Relaxed structures: Mg6Zn2Te7Se

Biaxial strain was applied to Mg6Zn2Te7Se in the (001) plane. Positive strain is tensile. Indices refer to the conventional cell of the ordered crystal (Imm2). The atoms and the rest of the lattice relaxed, so that the only stress is the imposed one.

Mg6Zn2Te7Se (Imm2), unstable to distortion according to a learned potential, relaxed in PBEsol (VASP):
{"group": "Imm2", "cell": {"a": 8.402, "b": 11.344, "c": 8.428}, "sites": [["Mg", "4c", 0.217, 0, 0.986], ["Mg", "4d", 0, 0.2325, 0.7512], ["Mg", "4d", 0, 0.2457, 0.2656], ["Se", "2a", 0, 0, 0.7672], ["Te", "2a", 0, 0, 0.2426], ["Te", "2b", 0, 0.5, 0.274], ["Te", "2b", 0, 0.5, 0.7118], ["Te", "8e", 0.2461, 0.274, 0.0093], ["Zn", "4c", 0.1819, 0.5, 0.9809]]}

Mg6Zn2Te7Se (Imm2), -0.75% biaxial strain in the (001) plane, relaxed in PBEsol (VASP):
{"group": "Imm2", "cell": {"a": 8.339, "b": 11.259, "c": 8.473}, "sites": [["Mg", "4c", 0.2178, 0, 0.9842], ["Mg", "4d", 0, 0.2332, 0.7532], ["Mg", "4d", 0, 0.2461, 0.2669], ["Se", "2a", 0, 0, 0.7664], ["Te", "2a", 0, 0, 0.2407], ["Te", "2b", 0, 0.5, 0.2727], ["Te", "2b", 0, 0.5, 0.712], ["Te", "8e", 0.2468, 0.2733, 0.0106], ["Zn", "4c", 0.1843, 0.5, 0.9786]]}

Mg6Zn2Te7Se (Imm2), -1.5% biaxial strain in the (001) plane, relaxed in PBEsol (VASP):
{"group": "Imm2", "cell": {"a": 8.276, "b": 11.174, "c": 8.524}, "sites": [["Mg", "4c", 0.2211, 0, 0.9795], ["Mg", "4d", 0, 0.2341, 0.7584], ["Mg", "4d", 0, 0.2475, 0.2716], ["Se", "2a", 0, 0, 0.7656], ["Te", "2a", 0, 0, 0.2377], ["Te", "2b", 0, 0.5, 0.269], ["Te", "2b", 0, 0.5, 0.7125], ["Te", "8e", 0.2474, 0.2724, 0.0145], ["Zn", "4c", 0.1945, 0.5, 0.9692]]}

Mg6Zn2Te7Se (Imm2), -2.25% biaxial strain in the (001) plane, relaxed in PBEsol (VASP):
{"group": "Imm2", "cell": {"a": 8.213, "b": 11.089, "c": 8.688}, "sites": [["Mg", "4c", 0.2371, 0, 0.9712], ["Mg", "4d", 0, 0.2349, 0.7669], ["Mg", "4d", 0, 0.2524, 0.2828], ["Se", "2a", 0, 0, 0.7779], ["Te", "2a", 0, 0, 0.2331], ["Te", "2b", 0, 0.5, 0.2653], ["Te", "2b", 0, 0.5, 0.7191], ["Te", "8e", 0.2473, 0.2738, 0.0225], ["Zn", "4c", 0.2348, 0.5, 0.9362]]}

Mg6Zn2Te7Se (Imm2), -2.25% biaxial strain in the (001) plane, other dimensions held, relaxed in PBEsol (VASP):
{"group": "Imm2", "cell": {"a": 8.213, "b": 11.089, "c": 8.428}, "sites": [["Mg", "4c", 0.233, 0, 0.9698], ["Mg", "4d", 0, 0.2358, 0.7681], ["Mg", "4d", 0, 0.2516, 0.2815], ["Se", "2a", 0, 0, 0.7655], ["Te", "2a", 0, 0, 0.2381], ["Te", "2b", 0, 0.5, 0.2573], ["Te", "2b", 0, 0.5, 0.7161], ["Te", "8e", 0.247, 0.2707, 0.0225], ["Zn", "4c", 0.2275, 0.5, 0.9471]]}
